Relaxed structures: Ta4SnSe10

Biaxial strain was applied to Ta4SnSe10 in the (0001) plane. Positive strain is tensile. The atoms and the rest of the lattice relaxed, so that the only stress is the imposed one.

Ta4SnSe10 (R3m), -1.2% biaxial strain in the (0001) plane, relaxed in PBE+D3(BJ) (VASP):
{"group": "R3m", "cell": {"a": 3.437, "c": 94.759}, "sites": [["Se", "3a", 0, 0, 0.116], ["Se", "3a", 0, 0, 0.1514], ["Se", "3a", 0, 0, 0.3137], ["Se", "3a", 0, 0, 0.3526], ["Se", "3a", 0, 0, 0.5155], ["Se", "3a", 0, 0, 0.5509], ["Se", "3a", 0, 0, 0.7164], ["Se", "3a", 0, 0, 0.7519], ["Se", "3a", 0, 0, 0.9149], ["Se", "3a", 0, 0, 0.9503], ["Sn", "3a", 0, 0, 0.9998], ["Ta", "3a", 0, 0, 0.1999], ["Ta", "3a", 0, 0, 0.4008], ["Ta", "3a", 0, 0, 0.5993], ["Ta", "3a", 0, 0, 0.8004]]}

Ta4SnSe10 (R3m), +1.2% biaxial strain in the (0001) plane, relaxed in PBE+D3(BJ) (VASP):
{"group": "R3m", "cell": {"a": 3.52, "c": 93.379}, "sites": [["Se", "3a", 0, 0, 0.1159], ["Se", "3a", 0, 0, 0.1512], ["Se", "3a", 0, 0, 0.314], ["Se", "3a", 0, 0, 0.3521], ["Se", "3a", 0, 0, 0.5157], ["Se", "3a", 0, 0, 0.551], ["Se", "3a", 0, 0, 0.716], ["Se", "3a", 0, 0, 0.7514], ["Se", "3a", 0, 0, 0.9155], ["Se", "3a", 0, 0, 0.9508], ["Sn", "3a", 0, 0, 0.9997], ["Ta", "3a", 0, 0, 0.2001], ["Ta", "3a", 0, 0, 0.4003], ["Ta", "3a", 0, 0, 0.5999], ["Ta", "3a", 0, 0, 0.8003]]}

Ta4SnSe10 (R3m), +2.4% biaxial strain in the (0001) plane, relaxed in PBE+D3(BJ) (VASP):
{"group": "R3m", "cell": {"a": 3.562, "c": 92.732}, "sites": [["Se", "3a", 0, 0, 0.1159], ["Se", "3a", 0, 0, 0.1512], ["Se", "3a", 0, 0, 0.314], ["Se", "3a", 0, 0, 0.3521], ["Se", "3a", 0, 0, 0.5157], ["Se", "3a", 0, 0, 0.551], ["Se", "3a", 0, 0, 0.7159], ["Se", "3a", 0, 0, 0.7512], ["Se", "3a", 0, 0, 0.9157], ["Se", "3a", 0, 0, 0.9509], ["Sn", "3a", 0, 0, 0.9998], ["Ta", "3a", 0, 0, 0.2001], ["Ta", "3a", 0, 0, 0.4002], ["Ta", "3a", 0, 0, 0.6], ["Ta", "3a", 0, 0, 0.8002]]}

Ta4SnSe10 (R3m), +2.4% biaxial strain in the (0001) plane, other dimensions held, relaxed in PBE+D3(BJ) (VASP):
{"group": "R3m", "cell": {"a": 3.562, "c": 94.061}, "sites": [["Se", "3a", 0, 0, 0.1161], ["Se", "3a", 0, 0, 0.151], ["Se", "3a", 0, 0, 0.3142], ["Se", "3a", 0, 0, 0.3518], ["Se", "3a", 0, 0, 0.5159], ["Se", "3a", 0, 0, 0.5508], ["Se", "3a", 0, 0, 0.7162], ["Se", "3a", 0, 0, 0.7511], ["Se", "3a", 0, 0, 0.9158], ["Se", "3a", 0, 0, 0.9506], ["Sn", "3a", 0, 0, 0.9997], ["Ta", "3a", 0, 0, 0.2001], ["Ta", "3a", 0, 0, 0.4003], ["Ta", "3a", 0, 0, 0.5999], ["Ta", "3a", 0, 0, 0.8003]]}
